Relaxed structures: VPt3

Biaxial strain was applied to VPt3 in the (100) plane. Positive strain is tensile. The atoms and the rest of the lattice relaxed, so that the only stress is the imposed one.

VPt3 (I4/mmm), spin-polarized, relaxed in BEEF-vdW (VASP):
{"group": "I4/mmm", "cell": {"a": 3.901, "c": 7.968}, "sites": [["Pt", "2b", 0, 0, 0.5], ["Pt", "4d", 0, 0.5, 0.25], ["V", "2a", 0, 0, 0]]}

VPt3 (I4/mmm), +1% biaxial strain in the (100) plane, spin-polarized, relaxed in r2SCAN (our DFT code):
{"group": "Immm", "cell": {"a": 3.819, "b": 3.899, "c": 7.983}, "sites": [["Pt", "2c", 0, 0, 0.5], ["Pt", "4j", 0, 0.5, 0.2513], ["V", "2a", 0, 0, 0]]}

VPt3 (I4/mmm), +1% biaxial strain in the (100) plane, spin-polarized, relaxed in PBEsol (our DFT code):
{"group": "Immm", "cell": {"a": 3.796, "b": 3.88, "c": 7.89}, "sites": [["Pt", "2c", 0, 0, 0.5], ["Pt", "4j", 0, 0.5, 0.2516], ["V", "2a", 0, 0, 0]]}

VPt3 (I4/mmm), +1% biaxial strain in the (100) plane, spin-polarized, relaxed in BEEF-vdW (VASP):
{"group": "Immm", "cell": {"a": 3.857, "b": 3.94, "c": 8.047}, "sites": [["Pt", "2c", 0, 0, 0.5], ["Pt", "4j", 0, 0.5, 0.2516], ["V", "2a", 0, 0, 0]]}

VPt3 (I4/mmm), +1% biaxial strain in the (100) plane, spin-polarized, relaxed in HSE06 (our DFT code):
{"group": "Immm", "cell": {"a": 3.841, "b": 3.919, "c": 7.975}, "sites": [["Pt", "2c", 0, 0, 0.5], ["Pt", "4j", 0, 0.5, 0.2513], ["V", "2a", 0, 0, 0]]}

VPt3 (I4/mmm), +2% biaxial strain in the (100) plane, spin-polarized, relaxed in r2SCAN (our DFT code):
{"group": "Immm", "cell": {"a": 3.776, "b": 3.938, "c": 8.062}, "sites": [["Pt", "2c", 0, 0, 0.5], ["Pt", "4j", 0, 0.5, 0.2527], ["V", "2a", 0, 0, 0]]}

VPt3 (I4/mmm), +2% biaxial strain in the (100) plane, spin-polarized, relaxed in PBEsol (our DFT code):
{"group": "Immm", "cell": {"a": 3.753, "b": 3.918, "c": 7.968}, "sites": [["Pt", "2c", 0, 0, 0.5], ["Pt", "4j", 0, 0.5, 0.2531], ["V", "2a", 0, 0, 0]]}

VPt3 (I4/mmm), +2% biaxial strain in the (100) plane, spin-polarized, relaxed in BEEF-vdW (VASP):
{"group": "Immm", "cell": {"a": 3.812, "b": 3.979, "c": 8.127}, "sites": [["Pt", "2c", 0, 0, 0.5], ["Pt", "4j", 0, 0.5, 0.2533], ["V", "2a", 0, 0, 0]]}

VPt3 (I4/mmm), +2% biaxial strain in the (100) plane, spin-polarized, relaxed in HSE06 (our DFT code):
{"group": "Immm", "cell": {"a": 3.801, "b": 3.958, "c": 8.054}, "sites": [["Pt", "2c", 0, 0, 0.5], ["Pt", "4j", 0, 0.5, 0.2527], ["V", "2a", 0, 0, 0]]}

VPt3 (I4/mmm), +3% biaxial strain in the (100) plane, spin-polarized, relaxed in r2SCAN (our DFT code):
{"group": "Immm", "cell": {"a": 3.732, "b": 3.977, "c": 8.141}, "sites": [["Pt", "2c", 0, 0, 0.5], ["Pt", "4j", 0, 0.5, 0.2541], ["V", "2a", 0, 0, 0]]}

VPt3 (I4/mmm), +3% biaxial strain in the (100) plane, spin-polarized, relaxed in PBEsol (our DFT code):
{"group": "Immm", "cell": {"a": 3.709, "b": 3.956, "c": 8.046}, "sites": [["Pt", "2c", 0, 0, 0.5], ["Pt", "4j", 0, 0.5, 0.2546], ["V", "2a", 0, 0, 0]]}

VPt3 (I4/mmm), +3% biaxial strain in the (100) plane, spin-polarized, relaxed in BEEF-vdW (VASP):
{"group": "Immm", "cell": {"a": 3.767, "b": 4.018, "c": 8.207}, "sites": [["Pt", "2c", 0, 0, 0.5], ["Pt", "4j", 0, 0.5, 0.255], ["V", "2a", 0, 0, 0]]}

VPt3 (I4/mmm), +3% biaxial strain in the (100) plane, spin-polarized, relaxed in HSE06 (our DFT code):
{"group": "Immm", "cell": {"a": 3.702, "b": 3.996, "c": 8.133}, "sites": [["Pt", "2c", 0, 0, 0.5], ["Pt", "4j", 0, 0.5, 0.2548], ["V", "2a", 0, 0, 0]]}

VPt3 (I4/mmm), +3% biaxial strain in the (100) plane, other dimensions held, spin-polarized, relaxed in r2SCAN (our DFT code):
{"group": "Immm", "cell": {"a": 3.861, "b": 3.977, "c": 8.141}, "sites": [["Pt", "2c", 0, 0, 0.5], ["Pt", "4j", 0, 0.5, 0.252], ["V", "2a", 0, 0, 0]]}

VPt3 (I4/mmm), +3% biaxial strain in the (100) plane, other dimensions held, spin-polarized, relaxed in PBEsol (our DFT code):
{"group": "Immm", "cell": {"a": 3.841, "b": 3.956, "c": 8.046}, "sites": [["Pt", "2c", 0, 0, 0.5], ["Pt", "4j", 0, 0.5, 0.2523], ["V", "2a", 0, 0, 0]]}

VPt3 (I4/mmm), +3% biaxial strain in the (100) plane, other dimensions held, spin-polarized, relaxed in BEEF-vdW (VASP):
{"group": "Immm", "cell": {"a": 3.901, "b": 4.018, "c": 8.207}, "sites": [["Pt", "2c", 0, 0, 0.5], ["Pt", "4j", 0, 0.5, 0.2525], ["V", "2a", 0, 0, 0]]}

VPt3 (I4/mmm), +3% biaxial strain in the (100) plane, other dimensions held, spin-polarized, relaxed in HSE06 (our DFT code):
{"group": "Immm", "cell": {"a": 3.88, "b": 3.996, "c": 8.133}, "sites": [["Pt", "2c", 0, 0, 0.5], ["Pt", "4j", 0, 0.5, 0.2522], ["V", "2a", 0, 0, 0]]}
